Relaxed structures: Co4CuGa5

Films of Co4CuGa5 with (110) faces were cut to different thicknesses. Each has the bulk's composition, and bare surfaces. The in-plane lattice was held at the bulk's, and all atoms relaxed.

Co4CuGa5 (P4/mmm), spin-polarized, relaxed in PBEsol:
{"group": "P4/mmm", "cell": {"a": 2.84, "c": 14.591}, "sites": [["Co", "2g", 0, 0, 0.2068], ["Co", "2g", 0, 0, 0.4028], ["Cu", "1a", 0, 0, 0], ["Ga", "1d", 0.5, 0.5, 0.5], ["Ga", "2h", 0.5, 0.5, 0.1098], ["Ga", "2h", 0.5, 0.5, 0.3046]]}

The (110) surface of Co4CuGa5 (P4/mmm), 4.0 Å film, spin-polarized, relaxed in r2SCAN:
20
Lattice="14.4545 0 0 0 4.0619 0 0 0 15.0074" pbc="T T F"
Ga 1.371 0 6.308
Ga 13.083 0 6.308
Cu 0 2.031 6.27
Ga 4.316 0 6.361
Ga 7.227 0 6.359
Ga 10.139 0 6.361
Co 2.808 2.031 6.562
Co 5.766 2.031 6.561
Co 8.688 2.031 6.561
Co 11.647 2.031 6.562
Co 2.808 0 8.445
Co 5.766 0 8.446
Co 8.688 0 8.446
Co 11.647 0 8.445
Ga 4.316 2.031 8.646
Ga 7.227 2.031 8.649
Ga 10.139 2.031 8.646
Cu 0 0 8.737
Ga 1.371 2.031 8.699
Ga 13.083 2.031 8.699

The (110) surface of Co4CuGa5 (P4/mmm), 4.0 Å film, spin-polarized, relaxed in PBEsol:
20
Lattice="14.5917 0 0 0 4.0167 0 0 0 15.0074" pbc="T T F"
Ga 4.632 0 6.199
Ga 7.296 0 6.178
Ga 9.959 0 6.199
Ga 1.763 0 6.454
Ga 12.829 0 6.454
Cu 0 2.008 6.673
Co 3.325 2.008 6.668
Co 5.986 2.008 6.656
Co 8.606 2.008 6.656
Co 11.266 2.008 6.668
Cu 0 0 8.334
Co 3.325 0 8.339
Co 11.266 0 8.339
Co 5.986 0 8.351
Co 8.606 0 8.351
Ga 1.763 2.008 8.553
Ga 12.829 2.008 8.553
Ga 4.632 2.008 8.809
Ga 7.296 2.008 8.829
Ga 9.959 2.008 8.809

The (110) surface of Co4CuGa5 (P4/mmm), 6.0 Å film, spin-polarized, relaxed in r2SCAN (doubtful):
30
Lattice="14.4545 0 0 0 4.0619 0 0 0 17.0148" pbc="T T F"
Ga 1.503 0 6.269
Ga 12.951 0 6.269
Cu 0 2.031 6.32
Ga 4.312 0 6.421
Ga 7.227 0 6.424
Ga 10.142 0 6.421
Co 2.871 2.031 6.465
Co 5.76 2.031 6.526
Co 8.694 2.031 6.526
Co 11.583 2.031 6.465
Cu 0 0 8.507
Co 2.816 0 8.507
Co 5.76 0 8.507
Co 8.694 0 8.507
Co 11.639 0 8.507
Ga 1.482 2.031 8.507
Ga 4.294 2.031 8.507
Ga 7.227 2.031 8.507
Ga 10.16 2.031 8.507
Ga 12.973 2.031 8.507
Co 2.871 2.031 10.55
Co 5.76 2.031 10.489
Co 8.694 2.031 10.489
Co 11.583 2.031 10.55
Ga 4.312 0 10.594
Ga 7.227 0 10.591
Ga 10.142 0 10.594
Ga 1.503 0 10.746
Ga 12.951 0 10.746
Cu 0 2.031 10.695

The (110) surface of Co4CuGa5 (P4/mmm), 6.0 Å film, spin-polarized, relaxed in PBEsol:
30
Lattice="14.5917 0 0 0 4.0167 0 0 0 17.0148" pbc="T T F"
Ga 7.296 0 6.35
Ga 1.63 0 6.354
Ga 4.464 0 6.363
Ga 10.128 0 6.363
Ga 12.961 0 6.354
Cu 0 2.008 6.494
Co 3.004 2.008 6.605
Co 5.874 2.008 6.608
Co 8.718 2.008 6.608
Co 11.587 2.008 6.605
Cu 0 0 8.507
Co 3 0 8.507
Co 5.876 0 8.507
Co 8.715 0 8.507
Co 11.592 0 8.507
Ga 1.56 2.008 8.507
Ga 4.44 2.008 8.507
Ga 7.296 2.008 8.507
Ga 10.152 2.008 8.507
Ga 13.031 2.008 8.507
Co 3.004 2.008 10.41
Co 5.874 2.008 10.406
Co 8.718 2.008 10.406
Co 11.587 2.008 10.41
Cu 0 2.008 10.521
Ga 1.63 0 10.66
Ga 4.464 0 10.651
Ga 7.296 0 10.665
Ga 10.128 0 10.651
Ga 12.961 0 10.66

The (110) surface of Co4CuGa5 (P4/mmm), 8.0 Å film, spin-polarized, relaxed in r2SCAN:
40
Lattice="14.4545 0 0 0 4.0619 0 0 0 19.0221" pbc="T T F"
Ga 1.533 0 6.232
Ga 12.921 0 6.232
Cu 0 2.031 6.288
Ga 4.35 0 6.398
Ga 7.227 0 6.449
Ga 10.105 0 6.398
Co 2.902 2.031 6.452
Co 11.553 2.031 6.452
Co 5.778 2.031 6.582
Co 8.676 2.031 6.582
Ga 1.503 2.031 8.402
Ga 12.951 2.031 8.402
Cu 0 0 8.525
Co 2.83 0 8.52
Co 5.75 0 8.549
Co 8.704 0 8.549
Co 11.624 0 8.52
Ga 4.279 2.031 8.495
Ga 7.227 2.031 8.525
Ga 10.175 2.031 8.495
Ga 4.279 0 10.527
Ga 7.227 0 10.497
Ga 10.175 0 10.527
Cu 0 2.031 10.497
Co 2.83 2.031 10.502
Co 5.75 2.031 10.473
Co 8.704 2.031 10.473
Co 11.624 2.031 10.502
Ga 1.503 0 10.621
Ga 12.951 0 10.621
Co 5.778 0 12.44
Co 8.676 0 12.44
Co 2.902 0 12.57
Co 11.553 0 12.57
Ga 4.35 2.031 12.624
Ga 7.227 2.031 12.573
Ga 10.105 2.031 12.624
Cu 0 0 12.734
Ga 1.533 2.031 12.79
Ga 12.921 2.031 12.79

The (110) surface of Co4CuGa5 (P4/mmm), 8.0 Å film, spin-polarized, relaxed in PBEsol:
40
Lattice="14.5917 0 0 0 4.0167 0 0 0 19.0221" pbc="T T F"
Ga 4.485 0 6.32
Ga 7.296 0 6.31
Ga 10.107 0 6.32
Ga 1.652 0 6.363
Ga 12.939 0 6.363
Cu 0 2.008 6.543
Co 3.054 2.008 6.606
Co 5.89 2.008 6.603
Co 8.702 2.008 6.603
Co 11.538 2.008 6.606
Cu 0 0 8.517
Co 3.037 0 8.546
Co 5.887 0 8.517
Co 8.704 0 8.517
Co 11.555 0 8.546
Ga 1.61 2.008 8.488
Ga 4.472 2.008 8.515
Ga 7.296 2.008 8.519
Ga 10.12 2.008 8.515
Ga 12.982 2.008 8.488
Ga 1.61 0 10.534
Ga 4.472 0 10.507
Ga 7.296 0 10.503
Ga 10.12 0 10.507
Ga 12.982 0 10.534
Cu 0 2.008 10.505
Co 3.037 2.008 10.476
Co 5.887 2.008 10.505
Co 8.704 2.008 10.505
Co 11.555 2.008 10.476
Co 3.054 0 12.416
Co 5.89 0 12.419
Co 8.702 0 12.419
Co 11.538 0 12.416
Cu 0 0 12.479
Ga 1.652 2.008 12.659
Ga 4.485 2.008 12.702
Ga 7.296 2.008 12.712
Ga 10.107 2.008 12.702
Ga 12.939 2.008 12.659
